LiFe2Co3O8 (R3m)

The starting structure is that of LiRh3Fe2O8 (R3m), with Rh replaced by Co.

VASP relaxed the atoms and the lattice in PBE+U, with PBE PAW potentials (Li_sv, O, Fe_pv, Co), a 520 eV cutoff, Gaussian smearing of 0.05 eV, U = 5.3 eV on Fe d, U = 3.32 eV on Co d and 5×5×5 k-points along the computed cell's own vectors. r2SCAN was run once at that geometry, with no U, from the same starting spins. The spins are collinear and spin–orbit coupling is left out, so no moment has an orbital part. An atom's moment is the part within a sphere round it, so the atoms' moments needn't add up to the cell's. In a test, such moments on V to Ni lay typically 0.2 to 0.4 μB from measured ordered moments. In a test, a search of spin orders like the one below ended with antiparallel spins for three in four known antiferromagnets, and with parallel ones for seven in eight ferromagnets.

Computing times, on virtual CPUs of a shared server
Method | k-points | Work | Runs | Total CPU time
PBE+U (VASP) | 5×5×5 | 1 cell of 14 atoms, relaxed | 20 | 4.7 h
r2SCAN (VASP) | 5×5×5 | 1 cell of 14 atoms, fixed geometry | 1 | 15 min
A total includes any relaxation, mostly from another method's geometry, and further runs for band edges, spin states, other properties or references, whose cells and meshes can differ.

The PBE+U formation energy is against the pure elements, each relaxed by the same method but with no U on Fe or Co. It includes the fitted corrections of Wang et al. (2021) that the Materials Project uses: −0.687 eV for each O, −2.256 eV for each Fe and −1.638 eV for each Co. In a test on known compounds, such values lay typically 0.05 eV per atom from measured enthalpies, and over 0.18 in one case of ten. It doesn't show whether the crystal is stable against other compounds.

The crystal is trigonal (R3m). Its 14-atom cell in POSCAR format:
LiFe2Co3O8
1.0
2.8917 1.6696 4.7486
-2.8917 1.6696 4.7486
0 -3.3391 4.7486
Li O Fe Co
1 8 2 3
Direct
0.2458 0.2458 0.2458
0.39 0.39 0.39
0.3808 0.3808 0.8377
0.8377 0.3808 0.3808
0.3808 0.8377 0.3808
0.8651 0.8651 0.8651
0.87 0.87 0.4055
0.4055 0.87 0.87
0.87 0.4055 0.87
0.6222 0.6222 0.6222
0.003 0.003 0.003
0.6229 0.6229 0.1332
0.1332 0.6229 0.6229
0.6229 0.1332 0.6229

Spin moments in μB, in the same order of atoms:
PBE+U: 0.00 −0.01 0.10 0.10 0.10 −0.09 −0.04 −0.04 −0.04 4.25 −4.20 −0.04 −0.04 −0.04
r2SCAN: 0.00 0.00 0.13 0.13 0.13 −0.10 −0.06 −0.06 −0.06 4.04 −3.93 −0.06 −0.06 −0.06

Property | Method and value
Net spin moment of the 14-atom cell | PBE+U gives 0.00 μB, r2SCAN gives 0.00 μB
Formation energy | PBE+U gives −1.586 eV/atom
Volume | PBE+U gives 9.83 Å³ per atom

In PBE+U the state given has antiparallel spins that cancel, and a gap at the computed k-points. Its spins started with sizes of 5 μB on Fe. The crystal was first relaxed from a start with parallel spins, and two other patterns of signs were then tried at that geometry. The lower lay 82 meV per atom of Fe below the first state, so it was relaxed in its turn and is the one given. The first had parallel spins, with a net moment of 10.00 μB for this cell. An order that wasn't tried may lie lower. The same was done from high starting moments on Co, which ended 93 meV per atom higher, with up to 3.1 μB on Co. The relaxation kept the symmetry of the atoms and their starting spins. Any distortions of under 0.02 Å were then averaged out.